Ba2NiSe3O9 (P-1)

The starting structure is that of Sr2CoSe3O9 (P-1), with Co replaced by Ni, and Sr replaced by Ba.

VASP relaxed the atoms and the lattice in PBE+U, with PBE PAW potentials (O, Ni_pv, Se, Ba_sv_GW), a 520 eV cutoff, Gaussian smearing of 0.05 eV, U = 6.2 eV on Ni d and 3×3×3 k-points along the computed cell's own vectors. r2SCAN was run once at that geometry, with no U, from the same starting spins. The spins are collinear and spin–orbit coupling is left out, so no moment has an orbital part. An atom's moment is the part within a sphere round it, so the atoms' moments needn't add up to the cell's. In a test, such moments on V to Ni lay typically 0.2 to 0.4 μB from measured ordered moments. In a test, a search of spin orders like the one below ended with antiparallel spins for three in four known antiferromagnets, and with parallel ones for seven in eight ferromagnets.

Computing times, on virtual CPUs of a shared Intel Xeon server
Method | k-points | Work | Runs | Total CPU time
PBE+U (VASP) | 3×3×3 | 1 cell of 30 atoms, relaxed | 4 | 4.9 h
r2SCAN (VASP) | 3×3×3 | 1 cell of 30 atoms, fixed geometry | 1 | 2.1 h
A total includes any relaxation, mostly from another method's geometry, and further runs for band edges, spin states, other properties or references, whose cells and meshes can differ.

The PBE+U formation energy is against the pure elements, each relaxed by the same method but with no U on Ni. It includes the fitted corrections of Wang et al. (2021) that the Materials Project uses: −0.687 eV for each O and −2.541 eV for each Ni. In a test on known compounds, such values lay typically 0.05 eV per atom from measured enthalpies, and over 0.18 in one case of ten. It doesn't show whether the crystal is stable against other compounds.

The crystal is triclinic (P-1). Its 30-atom cell in fractional coordinates:
a, b, c = 7.553, 7.924, 9.234 Å; α, β, γ = 102.79°, 105.22°, 94.42°
O 0.17 0.634 0.3901
O 0.83 0.366 0.6099
O 0.2229 0.4151 0.5899
O 0.7771 0.5849 0.4101
O 0.4635 0.7005 0.6405
O 0.5365 0.2995 0.3595
O 0.0796 0.7747 0.1429
O 0.9204 0.2253 0.8571
O 0.1718 0.5854 0.9048
O 0.8282 0.4146 0.0952
O 0.8776 0.7661 0.8463
O 0.1224 0.2339 0.1537
O 0.5082 0.8839 0.3165
O 0.4918 0.1161 0.6835
O 0.8715 0.9293 0.345
O 0.3488 0.2998 0.8937
O 0.6512 0.7002 0.1063
O 0.1285 0.0707 0.655
Ni 0.0907 0.3457 0.7482
Ni 0.9093 0.6543 0.2518
Se 0.2287 0.6358 0.5857
Se 0.9004 0.2148 0.0376
Se 0.3421 0.0864 0.7911
Se 0.6579 0.9136 0.2089
Se 0.0996 0.7852 0.9624
Se 0.7713 0.3642 0.4143
Ba 0.6301 0.4813 0.8094
Ba 0.3699 0.5187 0.1906
Ba 0.7578 0.9183 0.6147
Ba 0.2422 0.0817 0.3853

Spin moments in μB, in the same order of atoms:
PBE+U: 0.02 0.02 0.03 0.03 0.01 0.01 0.02 0.02 0.02 0.02 0.00 0.00 0.00 0.00 0.02 0.02 0.02 0.02 1.80 1.80 0.00 0.01 0.00 0.00 0.01 0.00 0.00 0.00 0.00 0.00
r2SCAN: 0.04 0.04 0.04 0.04 0.01 0.01 0.03 0.03 0.04 0.04 0.01 0.01 0.00 0.00 0.03 0.03 0.03 0.03 1.69 1.69 0.00 0.01 0.00 0.00 0.01 0.00 0.00 0.00 0.00 0.00

Net spin moment of the 30-atom cell: PBE+U gives 4.00 μB, r2SCAN gives 4.01 μB
Formation energy: PBE+U gives −1.997 eV/atom
Volume: PBE+U gives 17.15 Å³ per atom

In PBE+U the state given has parallel spins, and a gap at the computed k-points. Its spins started with sizes of 3 μB on Ni. The crystal was first relaxed from a start with parallel spins, and one other pattern of signs was then tried at that geometry. The first state is the one given. The other had antiparallel spins that cancel, and lay within 1 meV per atom of Ni of it, above or below. So small a difference leaves the true order open. The relaxation kept the symmetry of the atoms and their starting spins. Any distortions of under 0.02 Å were then averaged out.